Relaxed structures: HfZr5N6

In HfZr5N6, one N atom in 12 (site 4 of 4) was replaced by C, O or P. All runs used one cell of 24 atoms, in which the atoms and the lattice relaxed.

C substituting for N (site 4 of 4) in HfZr5N6 (Pmmm), 1 in 12, relaxed in PBEsol (Quantum ESPRESSO):
{"group": "Fmmm", "cell": {"a": 6.439, "b": 9.109, "c": 19.309}, "sites": [["C", "4a", 0, 0, 0], ["Hf", "8d", 0.25, 0, 0.25], ["N", "4b", 0, 0, 0.5], ["N", "8f", 0.25, 0.25, 0.25], ["N", "8i", 0, 0, 0.1691], ["N", "8i", 0, 0, 0.3306], ["N", "16j", 0.25, 0.25, 0.0835], ["Zr", "8h", 0, 0.2484, 0], ["Zr", "16m", 0, 0.2497, 0.3332], ["Zr", "16n", 0.2489, 0, 0.0832]]}

O substituting for N (site 4 of 4) in HfZr5N6 (Pmmm), 1 in 12, relaxed in PBEsol (Quantum ESPRESSO):
{"group": "Fmmm", "cell": {"a": 6.42, "b": 9.077, "c": 19.318}, "sites": [["Hf", "8d", 0.25, 0, 0.25], ["N", "4b", 0, 0, 0.5], ["N", "8f", 0.25, 0.25, 0.25], ["N", "8i", 0, 0, 0.1689], ["N", "8i", 0, 0, 0.3303], ["N", "16j", 0.25, 0.25, 0.0825], ["O", "4a", 0, 0, 0], ["Zr", "8h", 0, 0.2412, 0.5], ["Zr", "16m", 0, 0.2494, 0.1657], ["Zr", "16n", 0.2433, 0, 0.4139]]}

P substituting for N (site 4 of 4) in HfZr5N6 (Pmmm), 1 in 12, relaxed in PBEsol (Quantum ESPRESSO):
{"group": "Fmmm", "cell": {"a": 6.495, "b": 9.21, "c": 19.614}, "sites": [["Hf", "8d", 0.25, 0, 0.25], ["N", "4b", 0, 0, 0.5], ["N", "8f", 0.25, 0.25, 0.25], ["N", "8i", 0, 0, 0.1705], ["N", "8i", 0, 0, 0.3267], ["N", "16j", 0.25, 0.25, 0.0846], ["P", "4a", 0, 0, 0], ["Zr", "8h", 0, 0.2343, 0.5], ["Zr", "16m", 0, 0.2483, 0.1669], ["Zr", "16n", 0.2374, 0, 0.41]]}
